Relaxed structures: HfTiO4

In HfTiO4, every Ti atom was replaced by Zr or Sn. Each began in the structure of HfTiO4, and the atoms and the lattice relaxed within its symmetry.

HfTiO4 (C2/m), relaxed in r2SCAN:
{"group": "C2/m", "cell": {"a": 10.839, "b": 3.926, "c": 7.699, "beta": 110.52}, "sites": [["Hf", "4i", 0.1227, 0, 0.9303], ["O", "4i", 0.0805, 0, 0.6524], ["O", "4i", 0.0827, 0, 0.1771], ["O", "4i", 0.1693, 0.5, 0.9624], ["O", "4i", 0.1751, 0.5, 0.4612], ["Ti", "4i", 0.1333, 0, 0.4452]]}

HfZrO4 (C2/m), relaxed in r2SCAN:
{"group": "C2/m", "cell": {"a": 11.347, "b": 4.003, "c": 8.007, "beta": 110.63}, "sites": [["Hf", "4i", 0.1253, 0, 0.9379], ["O", "4i", 0.0759, 0, 0.1619], ["O", "4i", 0.0776, 0, 0.6648], ["O", "4i", 0.1731, 0.5, 0.4614], ["O", "4i", 0.1735, 0.5, 0.9617], ["Zr", "4i", 0.1247, 0, 0.4369]]}

HfSnO4 (C2/m), relaxed in r2SCAN:
{"group": "C2/m", "cell": {"a": 11.181, "b": 3.999, "c": 7.966, "beta": 111.24}, "sites": [["Hf", "4i", 0.1263, 0, 0.9412], ["O", "4i", 0.0769, 0, 0.6644], ["O", "4i", 0.0782, 0, 0.1655], ["O", "4i", 0.1722, 0.5, 0.9655], ["O", "4i", 0.1734, 0.5, 0.4624], ["Sn", "4i", 0.125, 0, 0.4397]]}

HfSnO4 (C2/m), relaxed in PBEsol:
{"group": "C2/m", "cell": {"a": 11.206, "b": 3.999, "c": 7.962, "beta": 111.23}, "sites": [["Hf", "4i", 0.1268, 0, 0.9423], ["O", "4i", 0.0767, 0, 0.6654], ["O", "4i", 0.0771, 0, 0.1643], ["O", "4i", 0.1727, 0.5, 0.9668], ["O", "4i", 0.1739, 0.5, 0.4628], ["Sn", "4i", 0.1248, 0, 0.4396]]}

HfZrO4 (C2/m), held on the lattice of HfTiO4, relaxed in r2SCAN:
{"group": "C2/m", "cell": {"a": 10.839, "b": 3.926, "c": 7.699, "beta": 110.52}, "sites": [["Hf", "4i", 0.127, 0, 0.938], ["O", "4i", 0.0789, 0, 0.1629], ["O", "4i", 0.081, 0, 0.6654], ["O", "4i", 0.1685, 0.5, 0.4525], ["O", "4i", 0.1687, 0.5, 0.9559], ["Zr", "4i", 0.1263, 0, 0.4368]]}
